Crystal record: MgTaCo2 (Fm-3m)

MgTaCo2 was built from MgTaIr2 (Fm-3m) by replacing Ir by Co.

Method
VASP relaxed the cell in r2SCAN, with PBE PAW potentials (Mg, Co, Ta_pv), a 450 eV cutoff, Gaussian smearing of 0.1 eV. That geometry also served for the hybrid HSE06 (VASP). A copy was also relaxed with PBEsol (VASP).

Computing times, on virtual CPUs of a shared Intel Xeon server
Method | k-points | One run
r2SCAN (VASP) | 10×10×10 | not given
PBEsol (VASP) | 10×10×10 | not given
r2SCAN+SOC (VASP) | 10×10×10 | not given
SCAN (GPAW) | 10×10×10 | 4.1 min on 8 CPUs
HSE06 (VASP) | 8×8×8 | not given
MN12-SX (VASP) | 8×8×8 | not given
PBEsol+DMFT (w2dynamics) | 18×18×18 | not given
One run is the wall time to compute the 4-atom cell from scratch, at fixed geometry with those k-points, plus any analysis of its bands, orbitals and charges, which differs between methods. HSE06 (VASP) takes its exact exchange from every second k-point along each axis. MN12-SX (VASP) takes its exact exchange from every second k-point along each axis. DMFT's k-points and times are for primitive cells, which can have fewer atoms, and one run covers its bands and all the iterations of its loop.

r2SCAN tends to overstate a metal's moments. Optical values are for the mean permittivity over polarisations, from direct transitions, broadened by 0.1 eV or more, and lack excitons, local fields and phonons. They have a k-mesh of their own (20×20×20), which can leave them a few per cent off. Free electrons have Gaussian fillings of 0.2 eV here, and an assumed damping of 0.1 eV. In tests on known metals, the reflectance of orange or red light was typically 5 points off, but up to 30 in coloured ones such as copper and gold. HSE06 tends to make a metal's bands too wide and its moments too large, so a GGA is often nearer to measurement. Bulk MgTaCo2 was computed with parallel spins. At its relaxed geometry under PBEsol, the lower of two antiparallel starts ends within 15 meV per magnetic atom, so the true order is left open. That test may not hold for r2SCAN, which finds much larger moments.

Structure
data_MgTaCo2
_symmetry_space_group_name_H-M 'Fm-3m'
_symmetry_Int_Tables_number 225
_cell_length_a 6.002
_cell_length_b 6.002
_cell_length_c 6.002
_cell_angle_alpha 90
_cell_angle_beta 90
_cell_angle_gamma 90
loop_
_atom_site_label
_atom_site_fract_x
_atom_site_fract_y
_atom_site_fract_z
Mg1 0 0 0
Ta1 0 0 0.5
Co1 0.25 0.25 0.25

Properties
Property | r2SCAN | HSE06 | PBEsol
Formation energy (eV/atom) | −0.095 | n/a | −0.122
Spin moment per atom (μB) | 0.25 | 0.32 | 0.23
Volume per atom (Å³) | 13.51 | n/a | 13.23
Reflectance at 589 nm (%) | 53.1 | n/a | 58.3

It has no band gap in r2SCAN. It has none in HSE06 or MN12-SX either. Local-orbital LDA in the program SIESTA disagrees on the spin moment per atom, giving 0.00 μB. LDA in the program Quantum ESPRESSO disagrees on the spin moment per atom, giving 0.00 μB. All-electron LDA in the program Elk has no result, as it failed a test of convergence. Dynamical mean-field theory (PBEsol+DMFT in w2dynamics; U = 7.3 eV and J = 0.88 eV on Co d) describes the paramagnet at 600 K. Such results depend on U and J. The paramagnet is a Fermi liquid. It has a mass enhancement of 1.6 and no large unscreened d moment.

Stability
At 0 K, PBEsol finds no imaginary vibration at the zone centre.